Relaxed structures: Rb2SBr3I3

The amount of Sr in Rb2SBr3I3 was varied, by putting it in place of one Rb atom (site 1 of 2) in cells of 36 and 18 atoms. In each cell the atoms and the lattice relaxed.

Sr substituting for Rb (site 1 of 2) in Rb2SBr3I3 (R3m), 12.5% Sr, relaxed in PBEsol (VASP):
36
Lattice="-6.0626 -8.7128 0.0158 6.0664 -4.3728 7.5418 -6.2041 4.4428 7.6947" pbc="T T T"
Br -1.638 -5.36 2.172
Rb -1.525 -2.172 3.679
Rb -4.535 -6.549 3.76
S -0.086 -6.503 3.839
Br -7.516 -4.435 3.9
S -6.145 -2.19 3.899
Br -1.638 -8.519 4
I -4.742 0.048 3.971
Br -7.52 -7.49 5.665
I -4.476 -3.325 5.692
Br -1.327 -5.391 5.762
I 1.367 -1.159 5.764
I -10.591 -5.333 5.859
Br -7.631 -1.567 6
Sr -7.391 -4.659 7.036
Rb -1.525 -8.805 7.515
I -4.476 -6.487 7.516
Rb 1.657 -4.378 7.524
S -6.143 -8.61 7.606
S -12.222 -4.254 7.732
I -10.683 -2.092 7.735
Br -1.758 -1.8 7.717
Rb -4.852 0.052 7.712
Br -7.628 -7.101 9.198
Br 4.581 -3.342 9.327
I 1.371 -7.513 9.434
I -5.067 -3.273 9.437
I -4.736 -9.662 9.581
I -10.676 -5.33 9.602
Br -1.759 -5.507 9.854
Rb -1.684 -2.143 11.395
I -4.619 0.053 11.397
Rb -4.854 -6.425 11.457
I -4.619 -3.234 13.297
Br -1.584 1.111 13.376
Br -1.58 -2.06 15.205

Sr substituting for Rb (site 1 of 2) in Rb2SBr3I3 (R3m), 25% Sr, spin-polarized, relaxed in PBEsol (VASP):
18
Lattice="-0.0255 6.6333 -3.6484 0.021 6.8872 4.0881 11.9977 -2.1306 3.8692" pbc="T T T"
I 1.736 5.413 -2.125
Br 4.531 4.143 -1.24
I 1.869 1.981 -0.237
Rb 7.629 4.551 0.14
Rb 1.206 9.006 0.156
S 5.901 9.027 0.656
Br 4.218 7.244 1.033
I 6.921 1.081 1.725
I 1.246 5.657 1.887
Br 10.769 5.578 1.997
I 7.474 7.866 2.302
Br 4.27 3.609 2.69
Rb 10.492 2.111 3.688
I 7.611 4.438 3.984
Sr 4.689 6.278 4.041
S 0.109 6.879 3.955
Br 10.455 9.382 4.317
Br 10.498 6.003 6.128
